Relaxed structures: CdSnGe2O7

In CdSnGe2O7, one Ge atom in 8 (site 1 of 2) was replaced by Si or Sb. All runs used one cell of 44 atoms, in which the atoms and the lattice relaxed.

CdSnGe2O7 (Imma), relaxed in r2SCAN:
{"group": "Imma", "cell": {"a": 6.676, "b": 7.027, "c": 9.906}, "sites": [["Cd", "4c", 0.25, 0.25, 0.25], ["Ge", "4b", 0, 0, 0.5], ["Ge", "4d", 0.25, 0.25, 0.75], ["O", "4e", 0, 0.25, 0.0981], ["O", "4e", 0, 0.25, 0.4247], ["O", "4e", 0, 0.25, 0.8148], ["O", "16j", 0.2175, 0.0529, 0.6188], ["Sn", "4a", 0, 0, 0]]}

CdSnGe2O7 (Imma), relaxed in HISS:
{"group": "Imma", "cell": {"a": 6.603, "b": 6.979, "c": 9.835}, "sites": [["Cd", "4c", 0.25, 0.25, 0.25], ["Ge", "4b", 0, 0, 0.5], ["Ge", "4d", 0.25, 0.25, 0.75], ["O", "4e", 0, 0.25, 0.0962], ["O", "4e", 0, 0.25, 0.4251], ["O", "4e", 0, 0.25, 0.8129], ["O", "16j", 0.2186, 0.0534, 0.6181], ["Sn", "4a", 0, 0, 0]]}

Si substituting for Ge (site 1 of 2) in CdSnGe2O7 (Imma), 1 in 8, relaxed in r2SCAN:
{"group": "P2/m", "cell": {"a": 6.998, "b": 6.669, "c": 9.87, "beta": 91.93}, "sites": [["Cd", "4o", 0.2508, 0.2484, 0.7489], ["Ge", "1b", 0, 0.5, 0], ["Ge", "1c", 0, 0, 0.5], ["Ge", "1e", 0.5, 0.5, 0], ["Ge", "4o", 0.2527, 0.2483, 0.2521], ["O", "2m", 0.2184, 0, 0.1866], ["O", "2m", 0.2433, 0, 0.9014], ["O", "2m", 0.2498, 0, 0.5716], ["O", "2n", 0.2556, 0.5, 0.9241], ["O", "2n", 0.2578, 0.5, 0.5989], ["O", "2n", 0.2914, 0.5, 0.3158], ["O", "4o", 0.0526, 0.2305, 0.3812], ["O", "4o", 0.0546, 0.2934, 0.1201], ["O", "4o", 0.4452, 0.1952, 0.3851], ["O", "4o", 0.4478, 0.2706, 0.1197], ["Si", "1g", 0.5, 0, 0.5], ["Sn", "1a", 0, 0, 0], ["Sn", "1d", 0.5, 0, 0], ["Sn", "1f", 0, 0.5, 0.5], ["Sn", "1h", 0.5, 0.5, 0.5]]}

Si substituting for Ge (site 1 of 2) in CdSnGe2O7 (Imma), 1 in 8, relaxed in PBEsol:
{"group": "P2/m", "cell": {"a": 7.003, "b": 6.695, "c": 9.879, "beta": 91.73}, "sites": [["Cd", "4o", 0.251, 0.2483, 0.7488], ["Ge", "1b", 0, 0.5, 0], ["Ge", "1c", 0, 0, 0.5], ["Ge", "1e", 0.5, 0.5, 0], ["Ge", "4o", 0.2527, 0.2482, 0.252], ["O", "2m", 0.2229, 0, 0.1834], ["O", "2m", 0.2441, 0, 0.8992], ["O", "2m", 0.2515, 0, 0.572], ["O", "2n", 0.2545, 0.5, 0.923], ["O", "2n", 0.2571, 0.5, 0.6011], ["O", "2n", 0.2872, 0.5, 0.3186], ["O", "4o", 0.0511, 0.2287, 0.3807], ["O", "4o", 0.0535, 0.2918, 0.1203], ["O", "4o", 0.4459, 0.1962, 0.385], ["O", "4o", 0.449, 0.2725, 0.1201], ["Si", "1g", 0.5, 0, 0.5], ["Sn", "1a", 0, 0, 0], ["Sn", "1d", 0.5, 0, 0], ["Sn", "1f", 0, 0.5, 0.5], ["Sn", "1h", 0.5, 0.5, 0.5]]}

Si substituting for Ge (site 1 of 2) in CdSnGe2O7 (Imma), 1 in 8, relaxed in HISS:
{"group": "P2/m", "cell": {"a": 6.949, "b": 6.605, "c": 9.796, "beta": 92.13}, "sites": [["Cd", "4o", 0.2508, 0.2485, 0.749], ["Ge", "1b", 0, 0.5, 0], ["Ge", "1c", 0, 0, 0.5], ["Ge", "1e", 0.5, 0.5, 0], ["Ge", "4o", 0.2526, 0.2484, 0.2521], ["O", "2m", 0.2141, 0, 0.1885], ["O", "2m", 0.2423, 0, 0.9031], ["O", "2m", 0.2479, 0, 0.5718], ["O", "2n", 0.2569, 0.5, 0.9243], ["O", "2n", 0.2587, 0.5, 0.5972], ["O", "2n", 0.2955, 0.5, 0.314], ["O", "4o", 0.0534, 0.2331, 0.3819], ["O", "4o", 0.0556, 0.2939, 0.1195], ["O", "4o", 0.4445, 0.1951, 0.3855], ["O", "4o", 0.4471, 0.268, 0.119], ["Si", "1g", 0.5, 0, 0.5], ["Sn", "1a", 0, 0, 0], ["Sn", "1d", 0.5, 0, 0], ["Sn", "1f", 0, 0.5, 0.5], ["Sn", "1h", 0.5, 0.5, 0.5]]}

Sb substituting for Ge (site 1 of 2) in CdSnGe2O7 (Imma), 1 in 8, relaxed in r2SCAN:
{"group": "P2/m", "cell": {"a": 7.104, "b": 6.764, "c": 9.949, "beta": 91.47}, "sites": [["Cd", "4o", 0.2459, 0.2444, 0.7446], ["Ge", "1b", 0, 0.5, 0], ["Ge", "1c", 0, 0, 0.5], ["Ge", "1g", 0.5, 0, 0.5], ["Ge", "4o", 0.2462, 0.2483, 0.2538], ["O", "2m", 0.2276, 0, 0.1886], ["O", "2m", 0.246, 0, 0.5746], ["O", "2m", 0.2462, 0, 0.8999], ["O", "2n", 0.2457, 0.5, 0.9167], ["O", "2n", 0.2539, 0.5, 0.5992], ["O", "2n", 0.2708, 0.5, 0.3141], ["O", "4o", 0.0526, 0.223, 0.3819], ["O", "4o", 0.0584, 0.292, 0.1181], ["O", "4o", 0.4455, 0.2089, 0.3812], ["O", "4o", 0.4456, 0.2712, 0.1215], ["Sb", "1e", 0.5, 0.5, 0], ["Sn", "1a", 0, 0, 0], ["Sn", "1d", 0.5, 0, 0], ["Sn", "1f", 0, 0.5, 0.5], ["Sn", "1h", 0.5, 0.5, 0.5]]}

Sb substituting for Ge (site 1 of 2) in CdSnGe2O7 (Imma), 1 in 8, relaxed in PBEsol:
{"group": "P2/m", "cell": {"a": 7.11, "b": 6.792, "c": 9.956, "beta": 91.39}, "sites": [["Cd", "4o", 0.2459, 0.2442, 0.7445], ["Ge", "1b", 0, 0.5, 0], ["Ge", "1c", 0, 0, 0.5], ["Ge", "1g", 0.5, 0, 0.5], ["Ge", "4o", 0.246, 0.2482, 0.2538], ["O", "2m", 0.2296, 0, 0.1859], ["O", "2m", 0.2466, 0, 0.8978], ["O", "2m", 0.2469, 0, 0.5758], ["O", "2n", 0.2452, 0.5, 0.9153], ["O", "2n", 0.2534, 0.5, 0.6015], ["O", "2n", 0.2674, 0.5, 0.317], ["O", "4o", 0.0513, 0.2218, 0.3816], ["O", "4o", 0.0574, 0.2909, 0.1182], ["O", "4o", 0.4462, 0.2101, 0.3811], ["O", "4o", 0.4464, 0.2713, 0.1221], ["Sb", "1e", 0.5, 0.5, 0], ["Sn", "1a", 0, 0, 0], ["Sn", "1d", 0.5, 0, 0], ["Sn", "1f", 0, 0.5, 0.5], ["Sn", "1h", 0.5, 0.5, 0.5]]}
